Relaxed structures: MgAg6Al

In MgAg6Al, every Mg atom was replaced by Zn, Cd or In. Each began in the structure of MgAg6Al, and the atoms and the lattice relaxed within its symmetry.

ZnAg6Al (P-6m2), relaxed in PBEsol:
{"group": "P-6m2", "cell": {"a": 5.669, "c": 4.619}, "sites": [["Ag", "3j", 0.0039, 0.502, 0], ["Ag", "3k", 0.33, 0.165, 0.5], ["Al", "1d", "1/3", "2/3", 0.5], ["Zn", "1a", 0, 0, 0]]}

CdAg6Al (P-6m2), relaxed in PBEsol:
{"group": "P-6m2", "cell": {"a": 5.744, "c": 4.69}, "sites": [["Ag", "3j", 0.0043, 0.5021, 0], ["Ag", "3k", 0.336, 0.168, 0.5], ["Al", "1d", "1/3", "2/3", 0.5], ["Cd", "1a", 0, 0, 0]]}

InAg6Al (P-6m2), relaxed in PBEsol:
{"group": "P-6m2", "cell": {"a": 5.788, "c": 4.686}, "sites": [["Ag", "3j", 0.0048, 0.5024, 0], ["Ag", "3k", 0.3372, 0.1686, 0.5], ["Al", "1d", "1/3", "2/3", 0.5], ["In", "1a", 0, 0, 0]]}

ZnAg6Al (P-6m2), held on the lattice of MgAg6Al, relaxed in r2SCAN:
{"group": "P-6m2", "cell": {"a": 5.76, "c": 4.727}, "sites": [["Ag", "3j", 0.0043, 0.5021, 0], ["Ag", "3k", 0.3302, 0.1651, 0.5], ["Al", "1d", "1/3", "2/3", 0.5], ["Zn", "1a", 0, 0, 0]]}

ZnAg6Al (P-6m2), held on the lattice of MgAg6Al, relaxed in PBEsol:
{"group": "P-6m2", "cell": {"a": 5.709, "c": 4.684}, "sites": [["Ag", "3j", 0.0038, 0.5019, 0], ["Ag", "3k", 0.3303, 0.1652, 0.5], ["Al", "1d", "1/3", "2/3", 0.5], ["Zn", "1a", 0, 0, 0]]}
